Relaxed structures: KAlS2

In KAlS2, every K atom was replaced by Na or Tl. Each began in the structure of KAlS2, and the atoms and the lattice relaxed within its symmetry.

KAlS2 (I-4m2), relaxed in r2SCAN (VASP):
{"group": "I-4m2", "cell": {"a": 3.661, "c": 13.491}, "sites": [["Al", "2c", 0, 0.5, 0.25], ["K", "2a", 0, 0, 0], ["S", "4e", 0, 0, 0.3504]]}

KAlS2 (I-4m2), relaxed in PBEsol (VASP):
{"group": "I-4m2", "cell": {"a": 3.643, "c": 13.396}, "sites": [["Al", "2c", 0, 0.5, 0.25], ["K", "2a", 0, 0, 0], ["S", "4e", 0, 0, 0.3522]]}

KAlS2 (I-4m2), relaxed in OFR2 (VASP):
{"group": "I-4m2", "cell": {"a": 3.638, "c": 13.346}, "sites": [["Al", "2c", 0, 0.5, 0.25], ["K", "2a", 0, 0, 0], ["S", "4e", 0, 0, 0.3524]]}

KAlS2 (I-4m2), relaxed in revTPSS (VASP):
{"group": "I-4m2", "cell": {"a": 3.667, "c": 13.554}, "sites": [["Al", "2c", 0, 0.5, 0.25], ["K", "2a", 0, 0, 0], ["S", "4e", 0, 0, 0.3507]]}

NaAlS2 (I-4m2), unstable to distortion according to a learned potential, relaxed in r2SCAN (VASP):
{"group": "I-4m2", "cell": {"a": 3.568, "c": 12.685}, "sites": [["Al", "2c", 0, 0.5, 0.25], ["Na", "2a", 0, 0, 0], ["S", "4e", 0, 0, 0.3597]]}

NaAlS2 (I-4m2), unstable to distortion according to a learned potential, relaxed in PBEsol (VASP):
{"group": "I-4m2", "cell": {"a": 3.556, "c": 12.646}, "sites": [["Al", "2c", 0, 0.5, 0.25], ["Na", "2a", 0, 0, 0], ["S", "4e", 0, 0, 0.3612]]}

NaAlS2 (I-4m2), unstable to distortion according to a learned potential, relaxed in OFR2 (VASP):
{"group": "I-4m2", "cell": {"a": 3.545, "c": 12.588}, "sites": [["Al", "2c", 0, 0.5, 0.25], ["Na", "2a", 0, 0, 0], ["S", "4e", 0, 0, 0.3616]]}

NaAlS2 (I-4m2), unstable to distortion according to a learned potential, relaxed in revTPSS (VASP):
{"group": "I-4m2", "cell": {"a": 3.576, "c": 12.747}, "sites": [["Al", "2c", 0, 0.5, 0.25], ["Na", "2a", 0, 0, 0], ["S", "4e", 0, 0, 0.36]]}

TlAlS2 (I-4m2), relaxed in r2SCAN (VASP):
{"group": "I-4m2", "cell": {"a": 3.662, "c": 13.799}, "sites": [["Al", "2c", 0, 0.5, 0.25], ["S", "4e", 0, 0, 0.348], ["Tl", "2a", 0, 0, 0]]}

TlAlS2 (I-4m2), relaxed in PBEsol (VASP):
{"group": "I-4m2", "cell": {"a": 3.633, "c": 13.568}, "sites": [["Al", "2c", 0, 0.5, 0.25], ["S", "4e", 0, 0, 0.3513], ["Tl", "2a", 0, 0, 0]]}

TlAlS2 (I-4m2), relaxed in OFR2 (VASP):
{"group": "I-4m2", "cell": {"a": 3.638, "c": 13.633}, "sites": [["Al", "2c", 0, 0.5, 0.25], ["S", "4e", 0, 0, 0.3502], ["Tl", "2a", 0, 0, 0]]}

TlAlS2 (I-4m2), relaxed in revTPSS (VASP):
{"group": "I-4m2", "cell": {"a": 3.651, "c": 13.718}, "sites": [["Al", "2c", 0, 0.5, 0.25], ["S", "4e", 0, 0, 0.3498], ["Tl", "2a", 0, 0, 0]]}

TlAlS2 (I-4m2), held on the lattice of KAlS2, relaxed in r2SCAN (VASP):
{"group": "I-4m2", "cell": {"a": 3.661, "c": 13.491}, "sites": [["Al", "2c", 0, 0.5, 0.25], ["S", "4e", 0, 0, 0.3494], ["Tl", "2a", 0, 0, 0]]}

TlAlS2 (I-4m2), held on the lattice of KAlS2, relaxed in PBEsol (VASP):
{"group": "I-4m2", "cell": {"a": 3.643, "c": 13.396}, "sites": [["Al", "2c", 0, 0.5, 0.25], ["S", "4e", 0, 0, 0.3519], ["Tl", "2a", 0, 0, 0]]}

TlAlS2 (I-4m2), held on the lattice of KAlS2, relaxed in OFR2 (VASP):
{"group": "I-4m2", "cell": {"a": 3.639, "c": 13.348}, "sites": [["Al", "2c", 0, 0.5, 0.25], ["S", "4e", 0, 0, 0.3516], ["Tl", "2a", 0, 0, 0]]}

TlAlS2 (I-4m2), held on the lattice of KAlS2, relaxed in revTPSS (VASP):
{"group": "I-4m2", "cell": {"a": 3.667, "c": 13.555}, "sites": [["Al", "2c", 0, 0.5, 0.25], ["S", "4e", 0, 0, 0.3502], ["Tl", "2a", 0, 0, 0]]}
